Crystal record: CsRbNi2Br6 (P-6m2)

This crystal was derived from CsMnBr3 (P63/mmc) by replacing 50% of the Cs by Rb in an ordered pattern, then replacing Mn by Ni.

Structure relaxed by PBEsol in our DFT code. Also run on that structure: PBEsol+SOC (VASP). Relaxed separately: the hybrid HSE06 (our DFT code).

Computing times, on virtual CPUs of a shared AMD EPYC server
Method | k-points | One run
PBEsol (our DFT code) | 5×5×5 | 61 s on 1 CPU
PBEsol+SOC (VASP) | 5×5×5 | not given
r2SCAN (our DFT code) | 5×5×5 | 64 s on 1 CPU
DD-r2SCANH (our DFT code) | 3×3×3 | 2.1 min on 2 CPUs
HSE06 (our DFT code) | 5×5×5 | 3.3 min on 8 CPUs
PBEsol+DMFT (w2dynamics) | 6×6×6 | not given
One run is the wall time to compute the 10-atom cell from scratch, at fixed geometry with those k-points, plus any analysis of its bands, orbitals and charges, which differs between methods. One run of DD-r2SCANH (our DFT code) leaves out the run for its permittivity. DMFT's k-points and times are for primitive cells, which can have fewer atoms, and one run covers its bands and all the iterations of its loop.

The formation energy's elemental references include the Br2 molecule. Bulk CsRbNi2Br6 was computed with parallel spins. At its relaxed geometry under PBEsol, the lower of two antiparallel starts ends about 20 meV per magnetic atom lower, so the moment, gap and stability given are not the ground state's.

The crystal is hexagonal (P-6m2). Its primitive cell in extended XYZ format, in Å:
10
Lattice="7.3333 0 0 -3.6666 6.3508 0 0 0 6.1431" pbc="T T T"
Ni 0 0 6.14
Ni 0 0 3.075
Br 3.667 4.365 1.536
Br 0 1.994 4.607
Br -1.94 5.354 4.607
Br 5.614 0.993 1.536
Br 1.719 0.993 1.536
Br 1.94 5.354 4.607
Rb 0 4.234 1.536
Cs 3.667 2.117 4.607

Ni has 6 Br at 2.51 Å.

Property | Method and value
Band gap (eV) | PBEsol gives 0.60, HSE06 gives 3.40, PBEsol+SOC gives 0.51
Formation energy (eV/atom) | PBEsol gives −1.073, HSE06 gives −1.420
Spin moment per atom (μB) | PBEsol gives 0.40, HSE06 gives 0.40, PBEsol+SOC gives 0.40
Volume per atom (Å³) | PBEsol gives 28.61, HSE06 gives 31.38
Bulk modulus (GPa) | PBEsol gives 17, HSE06 gives 14
Harmonic-mean electron mass (m_e) | PBEsol gives 1.953

In PBEsol the valence edge is mainly Br p and Ni d; the conduction edge is mainly Ni d. The hybrid DD-r2SCANH in our DFT code disagrees on the band gap, giving 4.55 eV. Dynamical mean-field theory (PBEsol+DMFT in w2dynamics; U = 8.9 eV and J = 0.93 eV on Ni d; a static U of 3 eV on Br p) describes the paramagnet at 600 K. Such results depend on U and J, and a gap is typically 0.6 eV off. The paramagnet is an insulator, whose states are 47% Ni d just below the gap and 90% just above. It has a gap of about 4.2 eV and unscreened d moments of up to 1.9 μB.

At 0 K, PBEsol finds no imaginary vibration at the zone centre.